Relaxed structures: Cu2HgSiSeTe3

A uniaxial stress strained Cu2HgSiSeTe3 along [100]. Positive strain is tensile. Indices refer to the conventional cell of the ordered crystal (Cm). On the tetragonal axes of the simpler crystal in which Se and Te aren't told apart, [100] is of the type <110>. The atoms and the rest of the lattice relaxed, so that the only stress is the imposed one.

Cu2HgSiSeTe3 (Cm), relaxed in AM05 (SIESTA):
{"group": "Cm", "cell": {"a": 8.564, "b": 8.612, "c": 7.188, "beta": 125.96}, "sites": [["Cu", "4b", 0.0025, 0.2358, 0.998], ["Hg", "2a", 0.0056, 0.5, 0.5147], ["Se", "2a", 0.4021, 0.5, 0.7698], ["Si", "2a", 0.4959, 0.5, 0.5198], ["Te", "2a", 0.3671, 0, 0.79], ["Te", "4b", 0.3704, 0.2702, 0.2407]]}

Cu2HgSiSeTe3 (Cm), -1.2% uniaxial strain along [100], relaxed in r2SCAN (our DFT code):
{"group": "Cm", "cell": {"a": 8.454, "b": 8.581, "c": 7.169, "beta": 125.45}, "sites": [["Cu", "4b", 0.0022, 0.2365, 0.9975], ["Hg", "2a", 0.0017, 0.5, 0.508], ["Se", "2a", 0.4047, 0.5, 0.7714], ["Si", "2a", 0.4967, 0.5, 0.5229], ["Te", "2a", 0.3667, 0, 0.7895], ["Te", "4b", 0.3711, 0.273, 0.2425]]}

Cu2HgSiSeTe3 (Cm), -1.2% uniaxial strain along [100], relaxed in PBEsol (our DFT code):
{"group": "Cm", "cell": {"a": 8.377, "b": 8.503, "c": 7.112, "beta": 125.36}, "sites": [["Cu", "4b", 0.002, 0.2363, 0.9967], ["Hg", "2a", 0.0046, 0.5, 0.5109], ["Se", "2a", 0.4038, 0.5, 0.7748], ["Si", "2a", 0.4957, 0.5, 0.5215], ["Te", "2a", 0.3688, 0, 0.7916], ["Te", "4b", 0.3698, 0.271, 0.2398]]}

Cu2HgSiSeTe3 (Cm), -1.2% uniaxial strain along [100], relaxed in HSE06 (VASP):
{"group": "Cm", "cell": {"a": 8.438, "b": 8.59, "c": 7.194, "beta": 125.21}, "sites": [["Cu", "4b", 0.0023, 0.2357, 0.997], ["Hg", "2a", 0.4999, 0, 0.5076], ["Se", "2a", 0.402, 0.5, 0.7651], ["Si", "2a", 0.4973, 0.5, 0.5226], ["Te", "2a", 0.3645, 0, 0.7873], ["Te", "4b", 0.3739, 0.2737, 0.2476]]}

Cu2HgSiSeTe3 (Cm), -1.2% uniaxial strain along [100], relaxed in AM05 (SIESTA):
{"group": "Cm", "cell": {"a": 8.461, "b": 8.611, "c": 7.195, "beta": 125.4}, "sites": [["Cu", "4b", 0.0017, 0.2357, 0.9963], ["Hg", "2a", 0.0049, 0.5, 0.5132], ["Se", "2a", 0.4018, 0.5, 0.7706], ["Si", "2a", 0.4958, 0.5, 0.5195], ["Te", "2a", 0.3679, 0, 0.7907], ["Te", "4b", 0.3713, 0.2703, 0.2426]]}

Cu2HgSiSeTe3 (Cm), -2.4% uniaxial strain along [100], relaxed in r2SCAN (our DFT code):
{"group": "Cm", "cell": {"a": 8.352, "b": 8.579, "c": 7.176, "beta": 124.91}, "sites": [["Cu", "4b", 0.0014, 0.2363, 0.9958], ["Hg", "2a", 0.001, 0.5, 0.5068], ["Se", "2a", 0.4043, 0.5, 0.7721], ["Si", "2a", 0.4966, 0.5, 0.5225], ["Te", "2a", 0.3677, 0, 0.7904], ["Te", "4b", 0.372, 0.273, 0.2442]]}

Cu2HgSiSeTe3 (Cm), -2.4% uniaxial strain along [100], relaxed in PBEsol (our DFT code):
{"group": "Cm", "cell": {"a": 8.275, "b": 8.502, "c": 7.121, "beta": 124.82}, "sites": [["Cu", "4b", 0.0014, 0.2361, 0.995], ["Hg", "2a", 0.0036, 0.5, 0.5096], ["Se", "2a", 0.4034, 0.5, 0.7753], ["Si", "2a", 0.4954, 0.5, 0.5211], ["Te", "2a", 0.3695, 0, 0.7927], ["Te", "4b", 0.3709, 0.2711, 0.2416]]}

Cu2HgSiSeTe3 (Cm), -2.4% uniaxial strain along [100], relaxed in HSE06 (VASP):
{"group": "Cm", "cell": {"a": 8.335, "b": 8.59, "c": 7.199, "beta": 124.68}, "sites": [["Cu", "4b", 0.0013, 0.2356, 0.9952], ["Hg", "2a", 0, 0.5, 0.5069], ["Se", "2a", 0.4017, 0.5, 0.7658], ["Si", "2a", 0.4972, 0.5, 0.5221], ["Te", "2a", 0.3654, 0, 0.788], ["Te", "4b", 0.3747, 0.2737, 0.2493]]}

Cu2HgSiSeTe3 (Cm), -2.4% uniaxial strain along [100], relaxed in AM05 (SIESTA):
{"group": "Cm", "cell": {"a": 8.359, "b": 8.611, "c": 7.203, "beta": 124.87}, "sites": [["Cu", "4b", 0.0011, 0.2355, 0.9946], ["Hg", "2a", 0.0036, 0.5, 0.5116], ["Se", "2a", 0.4015, 0.5, 0.7712], ["Si", "2a", 0.4956, 0.5, 0.5192], ["Te", "2a", 0.3687, 0, 0.7919], ["Te", "4b", 0.3724, 0.2704, 0.2443]]}

Cu2HgSiSeTe3 (Cm), -3.6% uniaxial strain along [100], relaxed in r2SCAN (our DFT code):
{"group": "Cm", "cell": {"a": 8.249, "b": 8.579, "c": 7.184, "beta": 124.38}, "sites": [["Cu", "4b", 0.0007, 0.2362, 0.994], ["Hg", "2a", 0.5, 0, 0.505], ["Se", "2a", 0.4037, 0.5, 0.7728], ["Si", "2a", 0.4965, 0.5, 0.5224], ["Te", "2a", 0.3688, 0, 0.7914], ["Te", "4b", 0.373, 0.2732, 0.246]]}

Cu2HgSiSeTe3 (Cm), -3.6% uniaxial strain along [100], relaxed in PBEsol (our DFT code):
{"group": "Cm", "cell": {"a": 8.173, "b": 8.503, "c": 7.13, "beta": 124.29}, "sites": [["Cu", "4b", 0.0007, 0.2359, 0.9932], ["Hg", "2a", 0.0023, 0.5, 0.5078], ["Se", "2a", 0.4029, 0.5, 0.776], ["Si", "2a", 0.4953, 0.5, 0.521], ["Te", "2a", 0.3705, 0, 0.7938], ["Te", "4b", 0.372, 0.2713, 0.2434]]}

Cu2HgSiSeTe3 (Cm), -3.6% uniaxial strain along [100], relaxed in HSE06 (VASP):
{"group": "Cm", "cell": {"a": 8.233, "b": 8.591, "c": 7.203, "beta": 124.14}, "sites": [["Cu", "4b", 0.0003, 0.2355, 0.9934], ["Hg", "2a", 0.4996, 0, 0.5054], ["Se", "2a", 0.4013, 0.5, 0.7666], ["Si", "2a", 0.4974, 0.5, 0.522], ["Te", "2a", 0.3666, 0, 0.7889], ["Te", "4b", 0.3754, 0.2739, 0.2511]]}

Cu2HgSiSeTe3 (Cm), -3.6% uniaxial strain along [100], relaxed in AM05 (SIESTA):
{"group": "Cm", "cell": {"a": 8.256, "b": 8.612, "c": 7.212, "beta": 124.33}, "sites": [["Cu", "4b", 0.0003, 0.2355, 0.9928], ["Hg", "2a", 0.0027, 0.5, 0.51], ["Se", "2a", 0.4011, 0.5, 0.772], ["Si", "2a", 0.4955, 0.5, 0.5191], ["Te", "2a", 0.3696, 0, 0.7928], ["Te", "4b", 0.3734, 0.2706, 0.2461]]}

Cu2HgSiSeTe3 (Cm), -3.6% uniaxial strain along [100], other dimensions held, relaxed in r2SCAN (our DFT code):
{"group": "Cm", "cell": {"a": 8.249, "b": 8.584, "c": 7.073, "beta": 125.0}, "sites": [["Cu", "4b", 0.0011, 0.2362, 0.9933], ["Hg", "2a", 0.4996, 0, 0.5055], ["Se", "2a", 0.4037, 0.5, 0.7741], ["Si", "2a", 0.4959, 0.5, 0.5222], ["Te", "2a", 0.369, 0, 0.7936], ["Te", "4b", 0.3731, 0.273, 0.2449]]}

Cu2HgSiSeTe3 (Cm), -3.6% uniaxial strain along [100], other dimensions held, relaxed in PBEsol (our DFT code):
{"group": "Cm", "cell": {"a": 8.173, "b": 8.504, "c": 7.017, "beta": 124.92}, "sites": [["Cu", "4b", 0.0015, 0.2359, 0.9924], ["Hg", "2a", 0.001, 0.5, 0.508], ["Se", "2a", 0.4023, 0.5, 0.7768], ["Si", "2a", 0.4946, 0.5, 0.521], ["Te", "2a", 0.3706, 0, 0.7963], ["Te", "4b", 0.3725, 0.2712, 0.2425]]}

Cu2HgSiSeTe3 (Cm), -3.6% uniaxial strain along [100], other dimensions held, relaxed in HSE06 (VASP):
{"group": "Cm", "cell": {"a": 8.233, "b": 8.592, "c": 7.101, "beta": 124.77}, "sites": [["Cu", "4b", 0.0008, 0.2354, 0.9928], ["Hg", "2a", 0.4987, 0, 0.5056], ["Se", "2a", 0.4013, 0.5, 0.7681], ["Si", "2a", 0.4968, 0.5, 0.522], ["Te", "2a", 0.3673, 0, 0.7916], ["Te", "4b", 0.3753, 0.2737, 0.2495]]}

Cu2HgSiSeTe3 (Cm), -3.6% uniaxial strain along [100], other dimensions held, relaxed in AM05 (SIESTA):
{"group": "Cm", "cell": {"a": 8.256, "b": 8.611, "c": 7.1, "beta": 124.97}, "sites": [["Cu", "4b", 0.0012, 0.2355, 0.9917], ["Hg", "2a", 0.001, 0.5, 0.5105], ["Se", "2a", 0.4004, 0.5, 0.7727], ["Si", "2a", 0.4947, 0.5, 0.519], ["Te", "2a", 0.3697, 0, 0.7962], ["Te", "4b", 0.3741, 0.2706, 0.245]]}
